Crystal record: NaNiSn3O8 (Cm)

The starting structure is that of KMnSn3O8 (Cm), with Mn replaced by Ni, and K replaced by Na.

VASP relaxed the atoms and the lattice in PBE+U, with PBE PAW potentials (O, Na_pv, Ni_pv, Sn_d), a 520 eV cutoff, Gaussian smearing of 0.05 eV, U = 6.2 eV on Ni d and 7×7×7 k-points along the computed cell's own vectors. r2SCAN was run once at that geometry, with no U, from the same starting spins. The spins are collinear and spin–orbit coupling is left out, so no moment has an orbital part. An atom's moment is the part within a sphere round it, so the atoms' moments needn't add up to the cell's. In a test, such moments on V to Ni lay typically 0.2 to 0.4 μB from measured ordered moments. In a test, a search of spin orders like the one below ended with antiparallel spins for three in four known antiferromagnets, and with parallel ones for seven in eight ferromagnets.

Computing times, on virtual CPUs of a shared server
Method | k-points | Work | Runs | Total CPU time
PBE+U (VASP) | 7×7×7 | 1 cell of 13 atoms, relaxed | 22 | 25 h
r2SCAN (VASP) | 7×7×7 | 1 cell of 13 atoms, fixed geometry | 1 | 75 min
A total includes any relaxation, mostly from another method's geometry, and further runs for band edges, spin states, other properties or references, whose cells and meshes can differ.

The atoms moved far, or the cell changed much in shape, as it relaxed. So its bonds may not be those of the starting structure. In a metal, r2SCAN tends to overstate moments. The PBE+U formation energy is against the pure elements, each relaxed by the same method but with no U on Ni. It includes the fitted corrections of Wang et al. (2021) that the Materials Project uses: −0.687 eV for each O and −2.541 eV for each Ni. In a test on known compounds, such values lay typically 0.05 eV per atom from measured enthalpies, and over 0.18 in one case of ten. It doesn't show whether the crystal is stable against other compounds.

Property | Method and value
Net spin moment of the 13-atom cell | PBE+U gives 1.00 μB, r2SCAN gives 1.00 μB
Formation energy | PBE+U gives −1.817 eV/atom
Volume | PBE+U gives 13.50 Å³ per atom

In PBE+U the state given has parallel spins, and no gap or one of under 0.1 eV. Its spins started with sizes of 1 μB on Ni. The crystal was first relaxed from a start with parallel spins, and two other patterns of signs were then tried at that geometry. The first state is the one given. The nearest other had antiparallel spins that cancel, and lay 4 meV per atom of Ni above it. So small a difference leaves the true order open. The same was done from high starting moments on Ni, which ended 18 meV per atom higher, with up to 2.1 μB on Ni. The relaxation kept the symmetry of the atoms and their starting spins. Any distortions of under 0.02 Å were then averaged out.

The crystal is monoclinic (Cm). Its 13-atom cell in POSCAR format:
NaNiSn3O8
1.0
0 -3.209 0
-7.328 1.6045 -0.0826
-0.1754 1.6045 -7.4653
O Na Ni Sn
8 1 1 3
Direct
0.1682 0.7024 0.634
0.8442 0.3032 0.3852
0.4612 0.6328 0.2896
0.5568 0.3916 0.722
0.204 0.3642 0.0438
0.8035 0.6616 0.9454
0.8561 0.0455 0.6667
0.1695 0.9632 0.3759
0.4111 0.911 0.9112
0.1709 0.5185 0.8233
0.8322 0.4924 0.172
0.6535 0.8132 0.4937
0.3689 0.2004 0.5373

Spin moments in μB, in the same order of atoms:
PBE+U: −0.06 −0.01 0.00 −0.10 −0.12 −0.07 0.00 −0.02 0.00 1.42 0.01 0.00 0.01
r2SCAN: −0.02 0.00 0.00 0.00 −0.05 0.06 0.01 −0.01 0.00 0.98 0.00 0.00 0.01